Relaxed structures: Sc2OS2

Biaxial strain was applied to Sc2OS2 in the (001) plane. Positive strain is tensile. The atoms and the rest of the lattice relaxed, so that the only stress is the imposed one.

Sc2OS2 (P4/nmm), relaxed in r2SCAN (our DFT code):
{"group": "P4/nmm", "origin": 2, "cell": {"a": 3.63, "c": 13.1}, "sites": [["O", "2a", 0.25, 0.75, 0], ["S", "2c", 0.25, 0.25, 0.1959], ["S", "2c", 0.25, 0.25, 0.5905], ["Sc", "2c", 0.25, 0.25, 0.3749], ["Sc", "2c", 0.25, 0.25, 0.922]]}

Sc2OS2 (P4/nmm), relaxed in PBEsol (our DFT code):
{"group": "P4/nmm", "origin": 2, "cell": {"a": 3.594, "c": 12.977}, "sites": [["O", "2a", 0.25, 0.75, 0], ["S", "2c", 0.25, 0.25, 0.1958], ["S", "2c", 0.25, 0.25, 0.5899], ["Sc", "2c", 0.25, 0.25, 0.3761], ["Sc", "2c", 0.25, 0.25, 0.9209]]}

Sc2OS2 (P4/nmm), relaxed in LDA (Quantum ESPRESSO):
{"group": "P4/nmm", "origin": 2, "cell": {"a": 3.554, "c": 12.849}, "sites": [["O", "2a", 0.25, 0.75, 0], ["S", "2c", 0.25, 0.25, 0.1957], ["S", "2c", 0.25, 0.25, 0.5905], ["Sc", "2c", 0.25, 0.25, 0.3776], ["Sc", "2c", 0.25, 0.25, 0.9202]]}

Sc2OS2 (P4/nmm), relaxed in TM (VASP):
{"group": "P4/nmm", "origin": 2, "cell": {"a": 3.628, "c": 13.017}, "sites": [["O", "2a", 0.25, 0.75, 0], ["S", "2c", 0.25, 0.25, 0.196], ["S", "2c", 0.25, 0.25, 0.5904], ["Sc", "2c", 0.25, 0.25, 0.3766], ["Sc", "2c", 0.25, 0.25, 0.9197]]}

Sc2OS2 (P4/nmm), +1.2% biaxial strain in the (001) plane, relaxed in r2SCAN (our DFT code):
{"group": "P4/nmm", "origin": 2, "cell": {"a": 3.674, "c": 13.003}, "sites": [["O", "2a", 0.25, 0.75, 0], ["S", "2c", 0.25, 0.25, 0.1959], ["S", "2c", 0.25, 0.25, 0.5913], ["Sc", "2c", 0.25, 0.25, 0.3761], ["Sc", "2c", 0.25, 0.25, 0.9228]]}

Sc2OS2 (P4/nmm), +1.2% biaxial strain in the (001) plane, relaxed in PBEsol (our DFT code):
{"group": "P4/nmm", "origin": 2, "cell": {"a": 3.637, "c": 12.877}, "sites": [["O", "2a", 0.25, 0.75, 0], ["S", "2c", 0.25, 0.25, 0.1958], ["S", "2c", 0.25, 0.25, 0.591], ["Sc", "2c", 0.25, 0.25, 0.3775], ["Sc", "2c", 0.25, 0.25, 0.9217]]}

Sc2OS2 (P4/nmm), +1.2% biaxial strain in the (001) plane, relaxed in TM (VASP):
{"group": "P4/nmm", "origin": 2, "cell": {"a": 3.67, "c": 12.93}, "sites": [["O", "2a", 0.25, 0.75, 0], ["S", "2c", 0.25, 0.25, 0.1956], ["S", "2c", 0.25, 0.25, 0.5915], ["Sc", "2c", 0.25, 0.25, 0.3775], ["Sc", "2c", 0.25, 0.25, 0.9206]]}

Sc2OS2 (P4/nmm), +2.4% biaxial strain in the (001) plane, relaxed in r2SCAN (our DFT code):
{"group": "P4/nmm", "origin": 2, "cell": {"a": 3.717, "c": 12.91}, "sites": [["O", "2a", 0.25, 0.75, 0], ["S", "2c", 0.25, 0.25, 0.1959], ["S", "2c", 0.25, 0.25, 0.592], ["Sc", "2c", 0.25, 0.25, 0.3773], ["Sc", "2c", 0.25, 0.25, 0.9238]]}

Sc2OS2 (P4/nmm), +2.4% biaxial strain in the (001) plane, relaxed in PBEsol (our DFT code):
{"group": "P4/nmm", "origin": 2, "cell": {"a": 3.68, "c": 12.782}, "sites": [["O", "2a", 0.25, 0.75, 0], ["S", "2c", 0.25, 0.25, 0.1957], ["S", "2c", 0.25, 0.25, 0.5921], ["Sc", "2c", 0.25, 0.25, 0.3787], ["Sc", "2c", 0.25, 0.25, 0.9227]]}

Sc2OS2 (P4/nmm), +2.4% biaxial strain in the (001) plane, relaxed in TM (VASP):
{"group": "P4/nmm", "origin": 2, "cell": {"a": 3.714, "c": 12.842}, "sites": [["O", "2a", 0.25, 0.75, 0], ["S", "2c", 0.25, 0.25, 0.1955], ["S", "2c", 0.25, 0.25, 0.5925], ["Sc", "2c", 0.25, 0.25, 0.3786], ["Sc", "2c", 0.25, 0.25, 0.9217]]}

Sc2OS2 (P4/nmm), +3.6% biaxial strain in the (001) plane, relaxed in r2SCAN (our DFT code):
{"group": "P4/nmm", "origin": 2, "cell": {"a": 3.761, "c": 12.824}, "sites": [["O", "2a", 0.25, 0.75, 0], ["S", "2c", 0.25, 0.25, 0.1956], ["S", "2c", 0.25, 0.25, 0.5926], ["Sc", "2c", 0.25, 0.25, 0.3782], ["Sc", "2c", 0.25, 0.25, 0.9249]]}

Sc2OS2 (P4/nmm), +3.6% biaxial strain in the (001) plane, relaxed in PBEsol (our DFT code):
{"group": "P4/nmm", "origin": 2, "cell": {"a": 3.723, "c": 12.691}, "sites": [["O", "2a", 0.25, 0.75, 0], ["S", "2c", 0.25, 0.25, 0.1955], ["S", "2c", 0.25, 0.25, 0.5931], ["Sc", "2c", 0.25, 0.25, 0.3798], ["Sc", "2c", 0.25, 0.25, 0.9238]]}

Sc2OS2 (P4/nmm), +3.6% biaxial strain in the (001) plane, relaxed in LDA (Quantum ESPRESSO):
{"group": "P4/nmm", "origin": 2, "cell": {"a": 3.682, "c": 12.569}, "sites": [["O", "2a", 0.25, 0.75, 0], ["S", "2c", 0.25, 0.25, 0.195], ["S", "2c", 0.25, 0.25, 0.5937], ["Sc", "2c", 0.25, 0.25, 0.3803], ["Sc", "2c", 0.25, 0.25, 0.9232]]}

Sc2OS2 (P4/nmm), +3.6% biaxial strain in the (001) plane, relaxed in TM (VASP):
{"group": "P4/nmm", "origin": 2, "cell": {"a": 3.757, "c": 12.759}, "sites": [["O", "2a", 0.25, 0.75, 0], ["S", "2c", 0.25, 0.25, 0.195], ["S", "2c", 0.25, 0.25, 0.5933], ["Sc", "2c", 0.25, 0.25, 0.3791], ["Sc", "2c", 0.25, 0.25, 0.9228]]}

Sc2OS2 (P4/nmm), +3.6% biaxial strain in the (001) plane, other dimensions held, relaxed in r2SCAN (our DFT code):
{"group": "P4/nmm", "origin": 2, "cell": {"a": 3.761, "c": 13.102}, "sites": [["O", "2a", 0.25, 0.75, 0], ["S", "2c", 0.25, 0.25, 0.1964], ["S", "2c", 0.25, 0.25, 0.591], ["Sc", "2c", 0.25, 0.25, 0.3764], ["Sc", "2c", 0.25, 0.25, 0.9258]]}

Sc2OS2 (P4/nmm), +3.6% biaxial strain in the (001) plane, other dimensions held, relaxed in PBEsol (our DFT code):
{"group": "P4/nmm", "origin": 2, "cell": {"a": 3.723, "c": 12.978}, "sites": [["O", "2a", 0.25, 0.75, 0], ["S", "2c", 0.25, 0.25, 0.1962], ["S", "2c", 0.25, 0.25, 0.5908], ["Sc", "2c", 0.25, 0.25, 0.3779], ["Sc", "2c", 0.25, 0.25, 0.9248]]}

Sc2OS2 (P4/nmm), +3.6% biaxial strain in the (001) plane, other dimensions held, relaxed in TM (VASP):
{"group": "P4/nmm", "origin": 2, "cell": {"a": 3.757, "c": 13.034}, "sites": [["O", "2a", 0.25, 0.75, 0], ["S", "2c", 0.25, 0.25, 0.1957], ["S", "2c", 0.25, 0.25, 0.5912], ["Sc", "2c", 0.25, 0.25, 0.3771], ["Sc", "2c", 0.25, 0.25, 0.9236]]}
